SnGeSc4S8 (R3m)

This crystal was built from SnGeIn4Se8 (R3m) by replacing In by Sc, then replacing Se by S.

VASP relaxed the cell in HSE06, with PBE PAW potentials (S, Sc_sv, Ge_d, Sn_d), a 500 eV cutoff, Gaussian smearing of 0.02 eV, 25% exact exchange screened at 0.2 1/Å, and energies, forces and stresses corrected to twice the k-points along each axis by r2SCAN's change. A copy was also relaxed with r2SCAN (VASP) and the machine-learned potential PET-MAD-S 1.6.

Computing times, on virtual CPUs of a shared Intel Xeon server
Method | k-points | One run
HSE06 (VASP) | 2×2×2 | 5.9 min on 12 CPUs
r2SCAN (VASP) | 4×4×4 | 7.4 min on 2 CPUs
mBJ (VASP) | 4×4×4 | 35 min on 2 CPUs
PBEsol0 (VASP) | 2×2×2 | 5.4 min on 8 CPUs
PET-MAD-S 1.6 | n/a | under 1 s on 1 CPU
One run is the wall time to compute the 14-atom cell from scratch, at fixed geometry with those k-points, plus any analysis of its bands, orbitals and charges, which differs between methods. Semilocal runs correct the energies, forces and stresses of HSE06 (VASP) for a coarse k-mesh, and a single run's time leaves them out.

The formation energy's elemental references include the S8 molecule. The HSE06 k-mesh is coarse, which can put its gap about 0.05 eV off.

{"space_group": "R3m (No. 160, hexagonal axes)", "abc_angstrom": [7.517, 7.517, 20.081], "angles": [90, 90, 120], "sites": [["Ge", "3a", 0, 0, 0.2431], ["S", "3a", 0, 0, 0.391], ["S", "3a", 0, 0, 0.8644], ["S", "9b", 0.3425, 0.1713, 0.0455], ["S", "9b", 0.1697, 0.3393, 0.1915], ["Sc", "3a", 0, 0, 0.9947], ["Sc", "9b", 0.0041, 0.5021, 0.1214], ["Sn", "3a", 0, 0, 0.618]]}

Method | Band gap (eV) | Formation energy (eV/atom) | Volume per atom (Å³) | Bulk modulus (GPa)
HSE06 | 1.56 | −1.508 | 23.40 | n/a
r2SCAN | 1.00 | −1.572 | 23.36 | n/a
PET-MAD-S 1.6 | n/a | −1.609 | 23.24 | 62

In HSE06 the gap is indirect; the conduction edge is mainly Sc d. The hybrid PBEsol0 in the program VASP disagrees on the band gap, giving 2.20 eV.

At 0 K, PET-MAD-S 1.6 finds no imaginary vibration at the zone centre.